Relaxed structures: GaAl2N3

In GaAl2N3, every Ga atom was replaced by Sc or In. Each began in the structure of GaAl2N3, and the atoms and the lattice relaxed within its symmetry.

GaAl2N3 (P3m1), relaxed in PBEsol (VASP):
{"group": "P3m1", "cell": {"a": 3.124, "c": 7.65}, "sites": [["Al", "1b", "1/3", "2/3", 0.998], ["Al", "1c", "2/3", "1/3", 0.6692], ["Ga", "1a", 0, 0, 0.3329], ["N", "1a", 0, 0, 0.0774], ["N", "1b", "1/3", "2/3", 0.7499], ["N", "1c", "2/3", "1/3", 0.4226]]}

GaAl2N3 (P3m1), relaxed in LDA (CP2K):
{"group": "P3m1", "cell": {"a": 3.099, "c": 7.59}, "sites": [["Al", "1b", "1/3", "2/3", 0.9975], ["Al", "1c", "2/3", "1/3", 0.6697], ["Ga", "1a", 0, 0, 0.3329], ["N", "1a", 0, 0, 0.0764], ["N", "1b", "1/3", "2/3", 0.7499], ["N", "1c", "2/3", "1/3", 0.4236]]}

ScAl2N3 (P3m1), relaxed in PBEsol (VASP):
{"group": "P3m1", "cell": {"a": 3.193, "c": 7.953}, "sites": [["Al", "1b", "1/3", "2/3", 0.9893], ["Al", "1c", "2/3", "1/3", 0.6749], ["N", "1a", 0, 0, 0.0654], ["N", "1b", "1/3", "2/3", 0.7501], ["N", "1c", "2/3", "1/3", 0.437], ["Sc", "1a", 0, 0, 0.3332]]}

ScAl2N3 (P3m1), relaxed in PBE (Quantum ESPRESSO):
{"group": "P3m1", "cell": {"a": 3.214, "c": 8.0}, "sites": [["Al", "1b", "1/3", "2/3", 0.9891], ["Al", "1c", "2/3", "1/3", 0.6748], ["N", "1a", 0, 0, 0.0654], ["N", "1b", "1/3", "2/3", 0.75], ["N", "1c", "2/3", "1/3", 0.4369], ["Sc", "1a", 0, 0, 0.3337]]}

ScAl2N3 (P3m1), relaxed in LDA (CP2K):
{"group": "P3m1", "cell": {"a": 3.163, "c": 7.88}, "sites": [["Al", "1b", "1/3", "2/3", 0.9894], ["Al", "1c", "2/3", "1/3", 0.675], ["N", "1a", 0, 0, 0.0653], ["N", "1b", "1/3", "2/3", 0.7503], ["N", "1c", "2/3", "1/3", 0.437], ["Sc", "1a", 0, 0, 0.333]]}

InAl2N3 (P3m1), relaxed in PBEsol (VASP):
{"group": "P3m1", "cell": {"a": 3.229, "c": 8.018}, "sites": [["Al", "1b", "1/3", "2/3", 0.9875], ["Al", "1c", "2/3", "1/3", 0.6769], ["In", "1a", 0, 0, 0.33], ["N", "1a", 0, 0, 0.0592], ["N", "1b", "1/3", "2/3", 0.7515], ["N", "1c", "2/3", "1/3", 0.445]]}

InAl2N3 (P3m1), relaxed in LDA (CP2K):
{"group": "P3m1", "cell": {"a": 3.205, "c": 7.962}, "sites": [["Al", "1b", "1/3", "2/3", 0.987], ["Al", "1c", "2/3", "1/3", 0.6773], ["In", "1a", 0, 0, 0.3295], ["N", "1a", 0, 0, 0.0585], ["N", "1b", "1/3", "2/3", 0.7518], ["N", "1c", "2/3", "1/3", 0.4459]]}

ScAl2N3 (P3m1), held on the lattice of GaAl2N3, relaxed in PBEsol (VASP):
{"group": "P3m1", "cell": {"a": 3.124, "c": 7.65}, "sites": [["Al", "1b", "1/3", "2/3", 0.9906], ["Al", "1c", "2/3", "1/3", 0.6766], ["N", "1a", 0, 0, 0.0639], ["N", "1b", "1/3", "2/3", 0.7493], ["N", "1c", "2/3", "1/3", 0.4367], ["Sc", "1a", 0, 0, 0.3328]]}

ScAl2N3 (P3m1), held on the lattice of GaAl2N3, relaxed in PBE (Quantum ESPRESSO):
{"group": "P3m1", "cell": {"a": 3.147, "c": 7.711}, "sites": [["Al", "1b", "1/3", "2/3", 0.9903], ["Al", "1c", "2/3", "1/3", 0.6763], ["N", "1a", 0, 0, 0.0641], ["N", "1b", "1/3", "2/3", 0.7493], ["N", "1c", "2/3", "1/3", 0.4367], ["Sc", "1a", 0, 0, 0.3333]]}

ScAl2N3 (P3m1), held on the lattice of GaAl2N3, relaxed in r2SCAN (VASP):
{"group": "P3m1", "cell": {"a": 3.121, "c": 7.646}, "sites": [["Al", "1b", "1/3", "2/3", 0.9898], ["Al", "1c", "2/3", "1/3", 0.677], ["N", "1a", 0, 0, 0.0626], ["N", "1b", "1/3", "2/3", 0.7494], ["N", "1c", "2/3", "1/3", 0.4383], ["Sc", "1a", 0, 0, 0.3329]]}

ScAl2N3 (P3m1), held on the lattice of GaAl2N3, relaxed in LDA (CP2K):
{"group": "P3m1", "cell": {"a": 3.099, "c": 7.59}, "sites": [["Al", "1b", "1/3", "2/3", 0.9905], ["Al", "1c", "2/3", "1/3", 0.6766], ["N", "1a", 0, 0, 0.0637], ["N", "1b", "1/3", "2/3", 0.7495], ["N", "1c", "2/3", "1/3", 0.4369], ["Sc", "1a", 0, 0, 0.3327]]}
